Relaxed structures: TaRuFeAl

In TaRuFeAl, one Fe atom in 8 was replaced by Mn, Co or Os. All runs used one cell of 32 atoms, in which the atoms and the lattice relaxed.

TaRuFeAl (F-43m), relaxed in SG4 (VASP):
{"group": "F-43m", "cell": {"a": 6.004}, "sites": [["Al", "4b", 0, 0, 0.5], ["Fe", "4d", 0.25, 0.25, 0.75], ["Ru", "4c", 0.25, 0.25, 0.25], ["Ta", "4a", 0, 0, 0]]}

Mn substituting for Fe in TaRuFeAl (F-43m), 1 in 8, spin-polarized, relaxed in r2SCAN (our DFT code):
{"group": "F-43m", "cell": {"a": 12.056}, "sites": [["Al", "16e", 0.1249, 0.1249, 0.8751], ["Al", "16e", 0.125, 0.125, 0.375], ["Fe", "4c", 0.25, 0.25, 0.25], ["Fe", "24f", 0, 0, 0.2498], ["Mn", "4d", 0.25, 0.25, 0.75], ["Ru", "4a", 0, 0, 0], ["Ru", "4b", 0, 0, 0.5], ["Ru", "24g", 0.0003, 0.25, 0.25], ["Ta", "16e", 0.1251, 0.1251, 0.1251], ["Ta", "16e", 0.1252, 0.1252, 0.6252]]}

Mn substituting for Fe in TaRuFeAl (F-43m), 1 in 8, spin-polarized, relaxed in PBEsol (our DFT code):
{"group": "F-43m", "cell": {"a": 12.006}, "sites": [["Al", "16e", 0.1249, 0.1249, 0.3751], ["Al", "16e", 0.1251, 0.1251, 0.8749], ["Fe", "4c", 0.25, 0.25, 0.25], ["Fe", "24f", 0, 0, 0.2497], ["Mn", "4d", 0.25, 0.25, 0.75], ["Ru", "4a", 0, 0, 0], ["Ru", "4b", 0, 0, 0.5], ["Ru", "24g", 0.0005, 0.25, 0.25], ["Ta", "16e", 0.1251, 0.1251, 0.1251], ["Ta", "16e", 0.1254, 0.1254, 0.6254]]}

Co substituting for Fe in TaRuFeAl (F-43m), 1 in 8, spin-polarized, relaxed in r2SCAN (our DFT code):
{"group": "F-43m", "cell": {"a": 12.058}, "sites": [["Al", "16e", 0.1248, 0.1248, 0.8752], ["Al", "16e", 0.1253, 0.1253, 0.3747], ["Co", "4d", 0.25, 0.25, 0.75], ["Fe", "4c", 0.25, 0.25, 0.25], ["Fe", "24f", 0, 0, 0.2501], ["Ru", "4a", 0, 0, 0], ["Ru", "4b", 0, 0, 0.5], ["Ru", "24g", 0.0004, 0.25, 0.75], ["Ta", "16e", 0.1246, 0.1246, 0.6246], ["Ta", "16e", 0.1252, 0.1252, 0.1252]]}

Co substituting for Fe in TaRuFeAl (F-43m), 1 in 8, spin-polarized, relaxed in PBEsol (our DFT code) (doubtful):
{"group": "F-43m", "cell": {"a": 12.002}, "sites": [["Al", "16e", 0.1247, 0.1247, 0.8753], ["Al", "16e", 0.1253, 0.1253, 0.3748], ["Co", "4d", 0.25, 0.25, 0.75], ["Fe", "4c", 0.25, 0.25, 0.25], ["Fe", "24f", 0, 0, 0.2502], ["Ru", "4a", 0, 0, 0], ["Ru", "4b", 0, 0, 0.5], ["Ru", "24g", 0.0005, 0.25, 0.75], ["Ta", "16e", 0.1244, 0.1244, 0.6244], ["Ta", "16e", 0.1251, 0.1251, 0.1251]]}

Os substituting for Fe in TaRuFeAl (F-43m), 1 in 8, relaxed in r2SCAN (our DFT code):
{"group": "F-43m", "cell": {"a": 12.087}, "sites": [["Al", "16e", 0.1236, 0.1236, 0.8764], ["Al", "16e", 0.1255, 0.1255, 0.3745], ["Fe", "4c", 0.25, 0.25, 0.25], ["Fe", "24f", 0, 0, 0.2501], ["Os", "4d", 0.25, 0.25, 0.75], ["Ru", "4a", 0, 0, 0], ["Ru", "4b", 0, 0, 0.5], ["Ru", "24g", 0.0009, 0.25, 0.25], ["Ta", "16e", 0.1233, 0.1233, 0.6233], ["Ta", "16e", 0.1252, 0.1252, 0.1252]]}

Os substituting for Fe in TaRuFeAl (F-43m), 1 in 8, relaxed in PBEsol (our DFT code):
{"group": "F-43m", "cell": {"a": 12.042}, "sites": [["Al", "16e", 0.1235, 0.1235, 0.8765], ["Al", "16e", 0.1256, 0.1256, 0.3744], ["Fe", "4c", 0.25, 0.25, 0.25], ["Fe", "24f", 0, 0, 0.2501], ["Os", "4d", 0.25, 0.25, 0.75], ["Ru", "4a", 0, 0, 0], ["Ru", "4b", 0, 0, 0.5], ["Ru", "24g", 0.0008, 0.25, 0.25], ["Ta", "16e", 0.1232, 0.1232, 0.6232], ["Ta", "16e", 0.1252, 0.1252, 0.1252]]}

Os substituting for Fe in TaRuFeAl (F-43m), 1 in 8, relaxed in SG4 (VASP):
{"group": "F-43m", "cell": {"a": 12.049}, "sites": [["Al", "16e", 0.1236, 0.1236, 0.8764], ["Al", "16e", 0.1256, 0.1256, 0.3744], ["Fe", "4c", 0.25, 0.25, 0.25], ["Fe", "24f", 0, 0, 0.2501], ["Os", "4d", 0.25, 0.25, 0.75], ["Ru", "4a", 0, 0, 0], ["Ru", "4b", 0, 0, 0.5], ["Ru", "24g", 0.0007, 0.25, 0.25], ["Ta", "16e", 0.1232, 0.1232, 0.6232], ["Ta", "16e", 0.1252, 0.1252, 0.1252]]}

Os substituting for Fe in TaRuFeAl (F-43m), 1 in 8, relaxed in HSE06 (our DFT code):
{"group": "F-43m", "cell": {"a": 12.06}, "sites": [["Al", "16e", 0.1236, 0.1236, 0.8764], ["Al", "16e", 0.1254, 0.1254, 0.3746], ["Fe", "4c", 0.25, 0.25, 0.25], ["Fe", "24f", 0, 0, 0.2501], ["Os", "4d", 0.25, 0.25, 0.75], ["Ru", "4a", 0, 0, 0], ["Ru", "4b", 0, 0, 0.5], ["Ru", "24g", 0.001, 0.25, 0.25], ["Ta", "16e", 0.1235, 0.1235, 0.6235], ["Ta", "16e", 0.1252, 0.1252, 0.1252]]}
